Relaxed structures: CrNbS2O10

In CrNbS2O10, every S atom was replaced by Se or Te. Each began in the structure of CrNbS2O10, and the atoms and the lattice relaxed within its symmetry.

CrNbSe2O10 (P4), held on the lattice of CrNbS2O10, spin-polarized, relaxed in PBEsol (GPAW):
{"group": "P4", "cell": {"a": 6.435, "c": 3.818}, "sites": [["Cr", "1a", 0, 0, 0.306], ["Nb", "1b", 0.5, 0.5, 0.7919], ["O", "1a", 0, 0, 0.7521], ["O", "1b", 0.5, 0.5, 0.2538], ["O", "4d", 0.0739, 0.2949, 0.2439], ["O", "4d", 0.2047, 0.5871, 0.7357], ["Se", "2c", 0, 0.5, 0.4888]]}
